Relaxed structures: Te

In pure Te, every Te atom was replaced by S or Se. Each began in the structure of Te, and the atoms and the lattice relaxed within its symmetry.

Te (P3121), relaxed in revPBE (Quantum ESPRESSO):
{"group": "P3_121", "cell": {"a": 4.617, "c": 5.94}, "sites": [["Te", "3b", 0, 0.737, "1/6"]]}
